Relaxed structures from a DFT study of interstitial Cu in ZrSiO4 (I41/amd)

They can include metastable forms and reference structures, such as a clean host or a free molecule. Learned potentials proposed many of the starting structures, and made any amorphous part.

A periodic cell (CuO64Si16Zr16, charge +1), relaxed in r2SCAN:
97
Lattice="6.6226 -6.6226 5.988 6.6226 6.6226 5.988 -6.6226 -6.6226 5.988" pbc="T T T"
Cu 1.583 0.066 2.229
O 1.235 -1.79 2.711
O -1.21 -1.668 2.652
Si -0.031 -1.687 3.761
Zr 3.357 1.692 3.77
O 3.325 -0.438 4.147
O 3.365 -2.888 4.174
O -0.034 -2.885 4.838
O 0.008 -0.426 4.783
Zr 0.005 -4.973 5.239
Si 3.319 -1.652 5.234
O -2.084 -4.936 5.636
O 2.092 1.647 5.641
O -4.543 -4.977 5.692
O 2.089 -4.969 5.662
O 4.528 -4.979 5.661
O 4.527 1.663 5.665
O 2.088 -1.661 6.295
O 4.533 -1.632 6.311
Si 3.307 -4.968 6.737
Si -3.282 -4.936 6.714
Zr 0.001 -1.66 6.743
Zr 6.622 -1.619 6.726
Si 3.298 1.653 6.736
Zr 6.582 4.917 6.704
O 6.557 -3.695 7.125
O 6.611 2.872 7.148
O -0.017 -6.189 7.162
O 6.511 -6.137 7.187
O -0.003 -3.746 7.167
O 6.625 0.446 7.157
O -3.178 -6.201 7.765
O 3.311 -6.187 7.81
O -3.299 -3.757 7.822
O 3.307 -3.744 7.803
O 3.299 0.435 7.807
O 3.3 2.877 7.801
Zr -3.205 -8.385 8.235
Zr 3.31 -8.276 8.235
Si -0.005 -4.967 8.23
Si 6.501 -4.846 8.232
Zr 3.312 -1.658 8.232
Si 6.621 1.659 8.233
O -1.178 -8.29 8.649
O 1.242 -8.265 8.651
O 5.398 -1.651 8.662
O 7.841 -1.656 8.653
O -1.223 -1.645 8.662
O 1.22 -1.645 8.656
O -1.218 -4.957 9.316
O 1.207 -4.969 9.307
O 5.35 -4.902 9.34
O 7.793 -4.863 9.275
O 5.401 1.656 9.297
O 7.842 1.672 9.302
Si 0.035 -8.272 9.728
Zr 3.274 -4.968 9.736
Si 6.623 -1.653 9.727
Si 0.001 -1.643 9.728
Zr 9.93 1.638 9.74
Zr 3.314 1.653 9.72
O 3.313 -9.502 10.15
O 3.32 -7.061 10.155
O 3.287 -2.879 10.153
O 9.936 -2.872 10.159
O 3.314 -0.433 10.169
O 9.93 -0.437 10.155
O 0.019 -9.492 10.789
O 0.007 -7.048 10.792
O -0.009 -2.873 10.797
O 6.633 -2.874 10.802
O 0.006 -0.438 10.823
O 6.624 -0.435 10.802
Zr -0.014 -11.568 11.203
Si 3.315 -8.283 11.225
Zr 0 -4.97 11.226
Zr 6.602 -4.955 11.247
Si 3.307 -1.664 11.229
Si 9.927 -1.65 11.226
O 2.081 -4.974 11.659
O 4.524 -4.988 11.662
O 2.093 -8.287 12.296
O 4.534 -8.28 12.301
O 2.093 -1.671 12.317
O 4.542 -1.709 12.29
O 8.714 -1.653 12.297
O 11.148 -1.66 12.293
Si 3.304 -5.004 12.724
Zr 6.64 -1.653 12.712
O 6.625 -6.186 13.141
O 6.63 -3.748 13.149
O 3.296 -6.211 13.801
O 3.322 -3.79 13.802
Zr 3.308 -8.28 14.217
Si 6.625 -4.971 14.22
O 5.403 -4.975 15.29
O 7.84 -4.97 15.298

A periodic cell (CuO64Si16Zr16, charge +3, atomic moments summing to 1.9 μB), relaxed in r2SCAN:
97
Lattice="6.6226 -6.6226 5.988 6.6226 6.6226 5.988 -6.6226 -6.6226 5.988" pbc="T T T"
O -1.208 -1.7 2.65
O 1.248 -1.456 2.633
Si -0.006 -1.594 3.737
Zr 3.4 1.694 3.774
O 3.345 -0.436 4.139
O 3.332 -2.874 4.181
O 0.081 -2.842 4.76
O -0.026 -0.379 4.802
Zr 0.03 -4.948 5.212
Si 3.317 -1.631 5.248
O -2.088 -4.87 5.571
O 2.087 1.659 5.59
O 2.086 -4.962 5.673
O 4.506 -4.971 5.658
O 4.535 1.689 5.659
O -4.601 -5.124 5.994
O 2.093 -1.63 6.307
O 4.537 -1.631 6.313
Si -3.154 -4.869 6.741
Zr 0.006 -1.644 6.738
Zr 6.621 -1.628 6.744
Si 3.286 1.67 6.701
Zr 6.452 4.839 6.663
Si 3.296 -4.953 6.754
O -0.029 -6.171 7.144
O -0.003 -3.734 7.142
O 6.491 -3.723 7.122
O 6.629 0.441 7.142
O 6.418 -6.19 7.193
O 6.678 2.87 7.152
Cu -4.967 -6.46 7.484
O -3.106 -6.191 7.775
O 3.34 -6.172 7.824
O -3.178 -3.723 7.846
O 3.315 -3.735 7.827
O 3.292 0.458 7.781
O 3.282 2.888 7.779
Zr 3.29 -8.256 8.249
Si 0.015 -4.952 8.214
Si 6.466 -4.869 8.227
Zr 3.306 -1.644 8.23
Si 6.646 1.642 8.221
Zr -3.141 -8.407 8.305
O 1.244 -8.244 8.65
O 7.832 -1.664 8.646
O -1.16 -8.3 8.672
O 5.386 -1.658 8.674
O -1.225 -1.631 8.655
O 1.219 -1.629 8.66
O 7.914 -5.124 8.973
O -1.194 -4.971 9.31
O 1.225 -4.962 9.295
O 7.85 1.644 9.305
O 5.414 1.675 9.261
O 5.4 -4.87 9.397
Zr 3.358 1.671 9.638
Si 0.061 -8.273 9.745
Si 6.619 -1.657 9.729
Si -0.005 -1.631 9.719
Zr 9.915 1.628 9.749
Zr 3.282 -4.947 9.755
O 3.259 -9.517 10.165
O 3.33 -7.056 10.155
O 9.888 -2.874 10.154
O 3.229 -2.841 10.207
O 3.338 -0.378 10.166
O 9.916 -0.432 10.152
O 0.045 -9.496 10.802
O 0.018 -7.055 10.804
O -0.02 -2.874 10.787
O 6.676 -2.894 10.791
O -0.033 -0.436 10.829
O 6.605 -0.434 10.801
Zr -0.088 -11.551 11.194
Si 3.316 -8.279 11.227
Zr 0.019 -4.994 11.207
Si 9.872 -1.65 11.211
Si 3.317 -1.594 11.231
Zr 6.577 -4.952 11.318
O 2.084 -4.978 11.651
O 4.52 -4.947 11.694
O 2.102 -8.287 12.31
O 4.548 -8.28 12.283
O 4.519 -1.701 12.318
O 11.094 -1.677 12.284
O 8.69 -1.622 12.307
O 2.063 -1.455 12.334
Si 3.288 -4.981 12.735
Zr 6.644 -1.633 12.707
O 6.642 -6.165 13.175
O 6.652 -3.734 13.178
O 3.306 -6.182 13.813
O 3.257 -3.754 13.805
Zr 3.313 -8.251 14.212
Si 6.649 -4.953 14.256
O 5.399 -4.935 15.298
O 7.847 -4.964 15.366

A periodic cell (CuO64Si16Zr16, charge -1), relaxed in r2SCAN:
97
Lattice="6.6226 -6.6226 5.988 6.6226 6.6226 5.988 -6.6226 -6.6226 5.988" pbc="T T T"
O 1.15 -1.755 2.654
O -1.424 -2.64 3.021
Si -0.208 -1.718 3.651
Zr 3.36 1.65 3.735
O 3.289 -0.449 4.148
O 3.322 -2.885 4.166
O -0.067 -0.47 4.806
O 0.141 -2.86 4.889
Zr 0.038 -4.934 5.225
Si 3.308 -1.661 5.232
O -4.476 -4.985 5.631
O 2.131 -4.965 5.643
O 2.108 1.602 5.648
O 4.584 -4.95 5.687
O -2.05 -4.916 5.657
O 4.542 1.638 5.654
O 4.543 -1.653 6.288
O 2.118 -1.634 6.329
Si -3.277 -4.965 6.72
Si 3.334 -4.933 6.72
Zr 0.01 -1.669 6.683
Zr 6.622 -1.599 6.719
Si 3.318 1.609 6.723
Zr 6.636 4.955 6.758
O 0.022 -6.173 7.146
O 6.849 -6.035 7.091
O 6.716 -3.639 7.131
O 6.664 0.444 7.139
O 6.666 2.833 7.106
O 0.036 -3.743 7.18
O -3.281 -6.184 7.796
O 3.308 -6.159 7.796
O -3.313 -3.75 7.796
O 3.316 -3.732 7.809
O 3.353 0.402 7.795
O 3.248 2.804 7.8
Zr -3.359 -8.286 8.227
Si 0.025 -4.97 8.227
Si 6.771 -4.827 8.2
Zr 3.314 -1.639 8.237
Si 6.647 1.653 8.229
Zr 3.385 -8.381 8.264
Cu 5.244 -6.733 8.333
O -1.241 -8.269 8.65
O 1.203 -8.236 8.622
O -1.217 -1.642 8.637
O 1.231 -1.634 8.659
O 5.416 -1.646 8.659
O 7.861 -1.632 8.68
O 5.466 -4.867 9.228
O -1.199 -4.98 9.291
O 1.243 -4.972 9.304
O 7.905 -4.909 9.329
O 5.459 1.444 9.314
O 7.883 1.684 9.284
Si -0.003 -8.261 9.701
Zr 3.291 -4.936 9.745
Si -0.001 -1.649 9.718
Si 6.634 -1.648 9.74
Zr 9.965 1.649 9.719
Zr 3.373 1.695 9.72
O 9.943 -2.888 10.132
O 3.016 -9.517 10.216
O 3.309 -7.051 10.173
O 3.316 -2.863 10.159
O 3.327 -0.42 10.154
O 9.973 -0.442 10.173
O 0.001 -2.901 10.747
O 0.008 -9.48 10.773
O -0.002 -7.041 10.781
O 6.621 -2.89 10.791
O -0.015 -0.441 10.809
O 6.667 -0.448 10.829
Zr 0.071 -11.564 11.184
Si 3.253 -8.284 11.232
Zr 0.018 -4.951 11.223
Zr 6.654 -4.994 11.229
Si 9.947 -1.685 11.227
Si 3.33 -1.634 11.227
O 2.121 -4.963 11.642
O 4.551 -4.963 11.619
O 4.508 -8.344 12.267
O 2.078 -8.195 12.345
O 11.169 -1.765 12.286
O 4.549 -1.653 12.292
O 8.725 -1.693 12.285
O 2.114 -1.635 12.299
Si 3.345 -4.966 12.713
Zr 6.646 -1.65 12.721
O 6.632 -6.19 13.126
O 6.649 -3.758 13.139
O 3.354 -6.181 13.789
O 3.347 -3.748 13.782
Zr 3.323 -8.277 14.215
Si 6.649 -4.98 14.207
O 5.426 -4.964 15.279
O 7.865 -5.015 15.28

A periodic cell (CuO64Si16Zr16, charge -3), relaxed in r2SCAN:
97
Lattice="6.6226 -6.6226 5.988 6.6226 6.6226 5.988 -6.6226 -6.6226 5.988" pbc="T T T"
O -1.329 -1.728 2.741
Cu 1.488 -0.205 2.984
Si 0.121 -1.758 3.602
Zr 3.321 1.53 3.721
O 3.289 -2.894 4.207
O 3.938 -0.519 4.226
O -0.148 -0.458 4.842
O 0.065 -2.838 4.891
Zr 0.018 -4.941 5.209
Si 3.427 -1.642 5.247
O -2.079 -4.917 5.619
O 4.505 -4.916 5.64
O 4.455 1.598 5.604
O 2.086 -4.982 5.692
O -4.528 -4.944 5.666
O 2.037 1.579 5.666
O 2.153 -1.528 6.263
O 4.571 -1.731 6.411
Si -3.283 -4.952 6.706
Si 3.314 -4.942 6.74
Zr 0.007 -1.629 6.675
Si 3.285 1.652 6.71
Zr 6.647 -1.494 6.774
O 6.178 2.852 6.875
Zr 6.61 4.955 6.881
O -0.002 -6.173 7.138
O 6.465 -6.035 7.068
O 6.576 -3.614 7.142
O 0.026 -3.729 7.164
O 6.721 0.596 7.207
O -3.199 -6.203 7.719
O 3.334 -6.154 7.815
O -3.291 -3.754 7.793
O 3.284 -3.719 7.805
O 3.356 0.463 7.823
O 3.267 2.886 7.763
Zr 3.334 -8.256 8.226
Si 0.017 -4.96 8.214
Si 6.503 -4.848 8.175
Zr 3.317 -1.628 8.232
Si 6.719 2.01 8.229
Zr -3.261 -8.341 8.294
O 7.45 3.657 8.52
O -1.146 -8.317 8.6
O -1.205 -1.627 8.641
O 1.239 -1.576 8.602
O 1.246 -8.227 8.655
O 5.402 -1.577 8.696
O 7.848 -1.62 8.678
O 7.758 -4.86 9.224
O -1.188 -4.979 9.281
O 1.251 -4.99 9.262
O 5.337 -4.892 9.297
O 5.452 1.827 9.303
O 7.865 1.462 9.361
Si 0.024 -8.243 9.728
Zr 3.274 -4.943 9.749
Si 0.031 -1.613 9.705
Si 6.629 -1.631 9.748
Zr 9.906 1.63 9.735
Zr 3.359 1.694 9.703
O 9.961 -0.441 10.15
O 3.25 -9.488 10.156
O 3.285 -7.031 10.191
O 9.907 -2.881 10.154
O 3.273 -2.838 10.15
O 3.292 -0.401 10.184
O 0.091 -2.889 10.667
O 0.001 -9.463 10.785
O 0.067 -7.034 10.822
O 6.623 -2.878 10.785
O 0.028 -0.398 10.772
O 6.599 -0.436 10.835
Zr -0.006 -11.55 11.206
Si 3.302 -8.275 11.231
Zr 6.584 -5.006 11.225
Zr -0.071 -4.917 11.203
Si 9.933 -1.664 11.219
Si 3.283 -1.635 11.253
O 4.511 -4.954 11.652
O 2.075 -4.911 11.667
O 2.093 -8.283 12.316
O 4.517 -8.322 12.303
O 2.083 -1.661 12.347
O 4.543 -1.681 12.264
O 8.698 -1.641 12.274
O 11.132 -1.598 12.298
Si 3.3 -4.995 12.729
Zr 6.62 -1.652 12.714
O 6.634 -3.747 13.128
O 6.593 -6.169 13.152
O 3.325 -6.236 13.767
O 3.343 -3.817 13.832
Zr 3.332 -8.316 14.234
Si 6.63 -4.949 14.216
O 5.414 -4.949 15.289
O 7.865 -4.94 15.266

A periodic cell (CuO64Si16Zr16, charge -2, atomic moments summing to 0.7 μB), relaxed in r2SCAN:
97
Lattice="6.6226 -6.6226 5.988 6.6226 6.6226 5.988 -6.6226 -6.6226 5.988" pbc="T T T"
O 1.255 -1.652 2.702
Si -0.164 -1.752 3.609
Zr 3.366 1.664 3.752
O 3.337 -2.872 4.154
O 3.34 -0.428 4.191
O 0.099 -0.469 4.835
O -0.063 -2.848 4.88
Zr -0.008 -4.953 5.217
Si 3.322 -1.665 5.24
O 2.096 -4.965 5.646
O -2.08 -4.999 5.691
O -4.505 -4.949 5.655
O 4.544 -4.936 5.653
O 2.124 1.632 5.654
O 4.56 1.694 5.677
O 2.112 -1.704 6.315
O 4.543 -1.668 6.313
Si -3.304 -4.964 6.744
Si 3.318 -4.965 6.71
Zr 0.002 -1.643 6.677
Si 3.332 1.593 6.73
Zr 6.609 -1.498 6.77
Zr 6.66 4.902 6.787
O 7.101 2.831 6.885
O 0.019 -6.186 7.149
O 6.737 -6.051 7.111
O 6.685 -3.614 7.144
O -0.008 -3.739 7.161
O 6.523 0.589 7.205
O -3.313 -6.173 7.824
O 3.34 -6.214 7.751
O 3.309 -3.764 7.796
O -3.287 -3.732 7.8
O 3.314 0.365 7.779
O 3.268 2.771 7.833
Zr -3.346 -8.27 8.228
Si 0.002 -4.966 8.215
Si 6.757 -4.829 8.188
Zr 3.303 -1.695 8.239
Si 6.531 1.999 8.235
Zr 3.294 -8.422 8.252
O 5.78 3.654 8.5
O 1.189 -8.29 8.631
O -1.229 -1.592 8.619
O 1.22 -1.64 8.647
O -1.235 -8.243 8.658
Cu 5.146 -6.832 8.692
O 5.405 -1.632 8.68
O 7.85 -1.585 8.679
O 5.502 -4.889 9.246
O -1.222 -4.985 9.275
O 1.218 -4.975 9.277
O 7.923 -4.893 9.301
O 7.799 1.82 9.312
O 5.389 1.452 9.365
Si -0.012 -8.26 9.727
Zr 3.313 -5.007 9.725
Si -0.016 -1.619 9.706
Si 6.63 -1.639 9.746
Zr 3.346 1.603 9.743
Zr 9.895 1.674 9.705
O 9.961 -2.858 10.142
O 3.3 -0.455 10.149
O 3.331 -9.544 10.185
O 3.043 -7.127 10.16
O 3.338 -2.879 10.164
O 9.951 -0.42 10.185
O -0.062 -2.877 10.706
O -0.002 -9.481 10.78
O -0.006 -7.045 10.813
O 6.639 -2.885 10.787
O -0.015 -0.413 10.789
O 6.669 -0.448 10.84
Zr 0.014 -11.557 11.209
Si 3.248 -8.297 11.234
Zr 6.668 -5.016 11.225
Zr 0.076 -4.941 11.207
Si 3.333 -1.662 11.229
Si 9.96 -1.658 11.242
O 2.178 -5.072 11.585
O 4.592 -5.024 11.652
O 2.064 -8.313 12.347
O 4.492 -8.224 12.278
O 4.56 -1.65 12.286
O 8.726 -1.703 12.295
O 11.162 -1.709 12.331
O 2.129 -1.6 12.299
Si 3.346 -4.986 12.7
Zr 6.63 -1.657 12.721
O 6.656 -6.18 13.149
O 6.641 -3.75 13.139
O 3.342 -3.745 13.75
O 3.287 -6.174 13.811
Zr 3.319 -8.267 14.219
Si 6.627 -4.961 14.218
O 5.389 -4.952 15.266
O 7.84 -4.974 15.297

A periodic cell (CuO64Si16Zr16, atomic moments summing to 0.8 μB), relaxed in r2SCAN:
97
Lattice="6.6226 -6.6226 5.988 6.6226 6.6226 5.988 -6.6226 -6.6226 5.988" pbc="T T T"
O -1.211 -1.826 2.743
O 1.243 -1.687 2.678
Zr 3.361 1.644 3.747
Si 0.047 -1.708 3.767
O 3.329 -2.892 4.165
O 3.315 -0.451 4.167
O 0.015 -0.443 4.787
O 0.062 -2.9 4.855
Zr 0.009 -4.982 5.241
Si 3.322 -1.672 5.237
O 2.095 -4.938 5.63
O -4.506 -4.982 5.653
O -2.071 -4.981 5.663
O 4.55 -4.984 5.692
O 2.109 1.619 5.68
O 4.547 1.627 5.659
O 2.104 -1.667 6.312
O 4.544 -1.675 6.305
Si -3.291 -4.978 6.732
Si 3.287 -4.937 6.712
Zr 0.014 -1.666 6.744
Zr 6.639 -1.63 6.719
Si 3.334 1.603 6.734
Zr 6.672 4.904 6.712
O 6.697 -3.687 7.134
O 6.646 2.831 7.142
O 0.024 -6.188 7.159
O 6.804 -6.106 7.19
O 0.014 -3.751 7.172
O 6.625 0.421 7.162
O -3.291 -6.188 7.814
O 3.177 -6.19 7.767
O -3.293 -3.75 7.79
O 3.314 -3.755 7.813
O 3.345 0.39 7.806
O 3.325 2.799 7.823
Cu 5.059 -6.605 7.999
Zr 3.235 -8.395 8.23
Zr -3.306 -8.287 8.218
Si 0.016 -4.973 8.233
Si 6.761 -4.841 8.242
Zr 3.326 -1.669 8.235
Si 6.635 1.639 8.233
O 1.185 -8.298 8.648
O -1.235 -8.272 8.657
O -1.211 -1.653 8.653
O 5.42 -1.663 8.652
O 7.858 -1.658 8.66
O 1.232 -1.648 8.661
O -1.201 -4.981 9.302
O 1.224 -4.961 9.317
O 5.477 -4.901 9.273
O 7.915 -4.887 9.348
O 5.422 1.647 9.313
O 7.86 1.638 9.294
Si -0.022 -8.282 9.727
Si 0.007 -1.652 9.728
Si 6.635 -1.662 9.728
Zr 3.33 1.63 9.735
Zr 9.946 1.64 9.717
Zr 3.289 -4.953 9.75
O 3.331 -7.076 10.129
O 9.943 -2.89 10.13
O 3.271 -9.529 10.171
O 3.334 -2.872 10.155
O 3.336 -0.442 10.151
O 9.934 -0.448 10.169
O -0.006 -9.505 10.786
O 0.001 -7.059 10.792
O 0.014 -2.891 10.776
O 6.621 -2.884 10.799
O -0.003 -0.439 10.81
O 6.636 -0.442 10.798
Zr 0.037 -11.584 11.21
Si 3.323 -8.284 11.216
Zr 0.017 -4.966 11.226
Zr 6.65 -4.97 11.243
Si 3.341 -1.656 11.225
Si 9.926 -1.69 11.221
O 4.547 -4.986 11.635
O 2.11 -4.986 11.657
O 2.108 -8.255 12.294
O 4.551 -8.296 12.28
O 2.137 -1.65 12.299
O 4.558 -1.658 12.293
O 8.689 -1.72 12.277
O 11.127 -1.744 12.297
Si 3.338 -4.982 12.721
Zr 6.62 -1.662 12.72
O 6.63 -6.197 13.145
O 6.625 -3.763 13.147
O 3.34 -6.199 13.796
O 3.339 -3.762 13.79
Zr 3.324 -8.29 14.214
Si 6.631 -4.981 14.219
O 5.418 -4.978 15.299
O 7.853 -4.985 15.288

A periodic cell (CuO64Si16Zr16, charge +2, atomic moments summing to 1 μB), relaxed in r2SCAN:
97
Lattice="6.6226 -6.6226 5.988 6.6226 6.6226 5.988 -6.6226 -6.6226 5.988" pbc="T T T"
Cu 1.656 0.224 1.497
O 1.235 -1.558 2.644
O -1.214 -1.704 2.657
Si 0.001 -1.632 3.736
Zr 3.368 1.7 3.784
O 3.323 -0.433 4.129
O 3.329 -2.873 4.176
O 0.052 -2.856 4.792
O -0.021 -0.403 4.792
Zr 0.036 -4.951 5.219
Si 3.313 -1.631 5.238
O -2.056 -4.871 5.591
O 2.092 1.657 5.623
O 2.098 -4.965 5.667
O 4.525 -4.966 5.658
O 4.533 1.677 5.667
O -4.546 -5.023 5.829
O 2.091 -1.63 6.303
O 4.534 -1.626 6.304
Si 3.311 -4.956 6.746
Si -3.176 -4.853 6.714
Zr 0.002 -1.645 6.737
Zr 6.62 -1.626 6.734
Si 3.295 1.665 6.724
Zr 6.502 4.845 6.692
O -0.024 -6.173 7.149
O 6.536 -3.719 7.128
O 6.627 0.438 7.148
O 6.45 -6.17 7.212
O 0.001 -3.734 7.156
O 6.654 2.857 7.15
O -3.138 -6.17 7.756
O 3.336 -6.174 7.819
O -3.223 -3.719 7.84
O 3.312 -3.735 7.813
O 3.298 0.451 7.801
O 3.288 2.885 7.796
Zr 3.298 -8.264 8.248
Si 0.002 -4.956 8.222
Zr 3.308 -1.647 8.23
Si 6.635 1.64 8.229
Zr -3.19 -8.402 8.273
Si 6.488 -4.853 8.254
O 1.235 -8.249 8.65
O 7.838 -1.655 8.65
O -1.183 -8.29 8.663
O 5.395 -1.656 8.664
O -1.222 -1.627 8.664
O 1.22 -1.629 8.664
O 7.858 -5.023 9.138
O -1.213 -4.966 9.309
O 1.215 -4.965 9.3
O 7.85 1.65 9.302
O 5.407 1.665 9.276
O 5.368 -4.871 9.377
Si 0.038 -8.268 9.733
Si 6.621 -1.652 9.728
Si -0.001 -1.631 9.731
Zr 9.927 1.637 9.743
Zr 3.334 1.665 9.682
Zr 3.277 -4.951 9.75
O 3.274 -9.506 10.164
O 3.324 -7.054 10.156
O 3.258 -2.855 10.175
O 9.904 -2.866 10.16
O 3.333 -0.402 10.175
O 9.926 -0.429 10.158
O 0.029 -9.49 10.795
O 0.008 -7.05 10.798
O -0.017 -2.874 10.792
O 6.661 -2.884 10.791
O -0.011 -0.432 10.839
O 6.61 -0.432 10.801
Zr -0.055 -11.546 11.184
Si 3.313 -8.274 11.228
Zr 0.008 -4.984 11.21
Si 3.31 -1.631 11.233
Si 9.896 -1.646 11.223
Zr 6.597 -4.959 11.277
O 2.084 -4.972 11.655
O 4.527 -4.956 11.68
O 2.096 -8.278 12.306
O 4.54 -8.28 12.292
O 4.526 -1.703 12.31
O 11.117 -1.669 12.294
O 2.076 -1.556 12.324
O 8.7 -1.627 12.307
Si 3.3 -4.983 12.727
Zr 6.636 -1.642 12.709
O 6.637 -6.172 13.155
O 6.647 -3.736 13.16
O 3.306 -6.185 13.807
O 3.28 -3.765 13.806
Zr 3.315 -8.246 14.219
Si 6.639 -4.957 14.231
O 7.842 -4.966 15.332
O 5.402 -4.946 15.29

A periodic cell (CuO64Si16Zr16, charge +2, atomic moments summing to 1 μB), relaxed in r2SCAN:
97
Lattice="6.6226 -6.6226 5.988 6.6226 6.6226 5.988 -6.6226 -6.6226 5.988" pbc="T T T"
O -1.215 -1.692 2.655
O 1.23 -1.678 2.681
Si 0.003 -1.702 3.727
Zr 3.336 1.644 3.714
O 3.345 -2.887 4.162
O 3.352 -0.452 4.167
O 0.01 -2.904 4.809
O -0.014 -0.485 4.809
Zr 0.014 -4.965 5.225
Si 3.346 -1.673 5.238
O -2.084 -4.993 5.645
O 4.559 1.656 5.644
O -4.526 -4.992 5.654
O 2.101 -4.96 5.653
O 4.542 -4.974 5.657
O 2.139 1.614 5.656
O 2.105 -1.662 6.294
O 4.547 -1.683 6.345
Si -3.302 -4.985 6.721
Si 3.32 -4.971 6.721
Zr 0.002 -1.701 6.731
Zr 6.666 -1.69 6.665
Si 3.361 1.635 6.726
Zr 6.603 4.947 6.738
O 6.65 2.839 7.145
O -0.018 -6.207 7.152
O 6.6 -6.207 7.157
O 0.004 -3.767 7.15
O 6.649 -3.751 7.167
O 6.586 0.383 7.163
O -3.273 -6.21 7.792
O 3.293 -6.217 7.779
O -3.312 -3.762 7.791
O 3.313 -3.774 7.835
O 3.356 0.414 7.789
O 3.331 2.852 7.79
Zr 3.332 -8.326 8.201
Si -0.029 -4.986 8.213
Si 6.634 -4.988 8.219
Zr 3.253 -1.64 8.181
Si 6.636 1.622 8.221
Zr -3.318 -8.289 8.257
O -1.204 -8.306 8.617
O 1.236 -8.285 8.646
O -1.204 -1.686 8.645
O 1.219 -1.679 8.636
O 7.882 -1.589 8.567
O 5.383 -1.78 8.857
O -1.225 -4.97 9.298
O 1.191 -5.012 9.285
O 5.399 -4.957 9.3
O 7.848 -5.04 9.304
O 5.421 1.626 9.3
O 7.866 1.615 9.281
Si 0.004 -8.3 9.708
Zr 3.197 -5.121 9.667
Si 0.005 -1.676 9.726
Si 6.778 -1.578 9.706
Zr 9.952 1.645 9.712
Zr 3.32 1.657 9.719
O 3.325 -9.525 10.126
O 3.357 -7.102 10.131
O 9.918 -2.886 10.126
O 3.248 -0.437 10.113
O 9.94 -0.449 10.129
O 3.142 -2.881 10.192
Cu 4.975 -3.136 10.378
O 6.802 -2.894 10.74
O 0.009 -9.516 10.782
O -0.004 -7.081 10.782
O 0.033 -2.896 10.794
O 0.004 -0.456 10.79
O 6.721 -0.438 10.821
Zr 0.011 -11.616 11.212
Si 3.337 -8.323 11.205
Zr -0.004 -4.982 11.224
Si 9.943 -1.669 11.2
Si 3.203 -1.57 11.245
Zr 6.757 -5.117 11.257
O 2.11 -5.048 11.624
O 4.56 -4.833 11.593
O 4.541 -1.704 12.174
O 2.111 -8.296 12.256
O 4.553 -8.315 12.276
O 8.726 -1.684 12.285
O 11.156 -1.681 12.279
O 2.061 -1.591 12.35
Si 3.328 -4.954 12.697
Zr 6.674 -1.647 12.756
O 6.641 -6.213 13.14
O 6.65 -3.772 13.104
O 3.399 -6.189 13.742
O 3.295 -3.737 13.764
Zr 3.364 -8.284 14.182
Si 6.636 -4.974 14.207
O 5.417 -4.966 15.275
O 7.859 -4.978 15.27

A periodic cell (CuO64Si16Zr16, charge +1), relaxed in r2SCAN:
97
Lattice="6.6226 -6.6226 5.988 6.6226 6.6226 5.988 -6.6226 -6.6226 5.988" pbc="T T T"
O 1.21 -1.67 2.691
O -1.23 -1.647 2.688
Si -0.01 -1.664 3.763
Zr 3.275 1.647 3.752
O 3.3 -2.881 4.202
O 3.304 -0.442 4.19
O -0.016 -2.886 4.832
O -0.009 -0.447 4.837
Zr -0.014 -4.973 5.258
Si 3.295 -1.66 5.262
O -4.542 -4.968 5.683
O -2.1 -4.979 5.693
O 2.079 -4.983 5.684
O 4.521 -4.985 5.692
O 2.057 1.642 5.679
O 4.476 1.644 5.678
O 2.084 -1.659 6.338
O 4.508 -1.663 6.347
Si -3.325 -4.976 6.757
Si 3.297 -4.985 6.756
Zr 0.016 -1.661 6.765
Zr 6.542 -1.719 6.793
Si 3.262 1.645 6.757
Zr 6.616 4.976 6.771
O -0.012 -6.195 7.196
O 6.617 -6.198 7.181
O 0.012 -3.752 7.185
O 6.602 -3.767 7.19
O 6.607 0.429 7.172
O 6.541 2.872 7.185
O -3.33 -6.194 7.831
O 3.288 -6.189 7.849
O -3.331 -3.758 7.836
O 3.303 -3.756 7.826
O 3.284 0.422 7.824
O 3.288 2.864 7.817
Zr 3.309 -8.302 8.235
Zr -3.328 -8.278 8.254
Si -0.006 -4.968 8.259
Si 6.613 -4.99 8.256
Zr 3.291 -1.658 8.262
Si 6.602 1.646 8.255
O -1.24 -8.296 8.664
O 1.216 -8.284 8.712
O 1.214 -1.659 8.686
O 5.392 -1.67 8.685
O 7.827 -1.666 8.658
O -1.229 -1.639 8.688
O 5.392 -4.978 9.321
O 7.826 -4.98 9.326
O -1.246 -4.93 9.316
O 5.386 1.613 9.327
O 7.835 1.67 9.313
O 1.204 -4.969 9.351
Si -0.039 -8.307 9.738
Zr 3.335 -4.927 9.722
Si -0.009 -1.626 9.749
Zr 3.298 1.615 9.745
Si 6.622 -1.663 9.754
Zr 9.921 1.655 9.761
O 3.373 -9.557 10.137
O 3.372 -7.112 10.209
O 3.317 -2.876 10.16
O 9.92 -2.882 10.181
O 3.291 -0.45 10.177
O 9.914 -0.445 10.167
O -0.037 -9.497 10.839
O -0.104 -7.053 10.796
O 6.619 -2.886 10.819
O -0.032 -2.839 10.827
O 0.005 -0.422 10.828
O 6.627 -0.443 10.824
Zr -0.009 -11.601 11.244
Si 3.416 -8.401 11.239
Zr -0.127 -4.859 11.232
Si 9.918 -1.657 11.249
Zr 6.61 -4.978 11.254
Si 3.301 -1.667 11.25
Cu 1.717 -6.658 11.475
O 4.516 -4.967 11.658
O 2.076 -4.788 11.718
O 2.127 -8.42 12.288
O 2.08 -1.685 12.319
O 4.522 -1.66 12.314
O 8.702 -1.66 12.326
O 11.141 -1.649 12.319
O 4.566 -8.342 12.351
Zr 6.606 -1.661 12.739
Si 3.342 -4.921 12.768
O 6.608 -6.191 13.172
O 6.603 -3.75 13.172
O 3.279 -6.191 13.782
O 3.359 -3.737 13.856
Si 6.607 -4.971 14.244
Zr 3.321 -8.3 14.265
O 5.39 -4.983 15.32
O 7.828 -4.961 15.315
